Relaxed structures: Ta2WMo3

Films of Ta2WMo3 with (010) faces were cut to different thicknesses. Each has the bulk's composition, and bare surfaces. Indices refer to the conventional cell of the ordered crystal (Amm2). The in-plane lattice was held at the bulk's, and all atoms relaxed.

The (010) surface of Ta2WMo3 (Amm2), 4.6 Å film, relaxed in PBE (GPAW):
12
Lattice="13.5046 0 0 0 3.2056 0 0 0 15.2958" pbc="T T F"
Ta 11.25 0 6.475
Ta 4.499 1.603 6.477
Mo 13.475 1.603 6.636
Mo 2.279 0 6.662
W 6.733 0 6.684
Mo 9.03 1.603 6.659
Mo 9.031 0 8.634
W 13.485 0 8.612
Mo 2.278 1.603 8.636
Mo 6.723 1.603 8.66
Ta 4.498 0 8.821
Ta 11.252 1.603 8.819

The (010) surface of Ta2WMo3 (Amm2), 6.9 Å film, relaxed in PBE (GPAW):
18
Lattice="13.5046 0 0 0 3.2056 0 0 0 17.5916" pbc="T T F"
Ta 4.493 1.603 6.448
Ta 11.259 0 6.461
Mo 2.211 0 6.614
W 6.793 0 6.623
Mo 0.037 1.603 6.608
Mo 8.969 1.603 6.595
W 0.016 0 8.796
Ta 4.499 0 8.796
Mo 8.993 0 8.796
Mo 2.244 1.603 8.796
Mo 6.765 1.603 8.796
Ta 11.243 1.603 8.796
Mo 2.211 0 10.977
W 6.793 0 10.969
Mo 0.037 1.603 10.983
Mo 8.969 1.603 10.996
Ta 11.259 0 11.13
Ta 4.493 1.603 11.143

The (010) surface of Ta2WMo3 (Amm2), 9.2 Å film, relaxed in PBE (GPAW):
24
Lattice="13.5046 0 0 0 3.2056 0 0 0 19.8873" pbc="T T F"
Ta 11.258 0 6.466
Ta 4.504 1.603 6.451
Mo 2.211 0 6.623
W 6.796 0 6.632
Mo 0.036 1.603 6.607
Mo 8.963 1.603 6.6
W 0.02 0 8.789
Ta 4.503 0 8.771
Mo 8.982 0 8.796
Mo 2.234 1.603 8.791
Mo 6.774 1.603 8.807
Ta 11.242 1.603 8.77
Mo 2.23 0 11.091
W 6.772 0 11.099
Ta 11.256 0 11.116
Mo 0.021 1.603 11.08
Ta 4.49 1.603 11.117
Mo 8.986 1.603 11.096
W 0.043 0 13.255
Mo 8.963 0 13.264
Mo 2.211 1.603 13.287
Mo 6.789 1.603 13.281
Ta 4.506 0 13.422
Ta 11.257 1.603 13.437
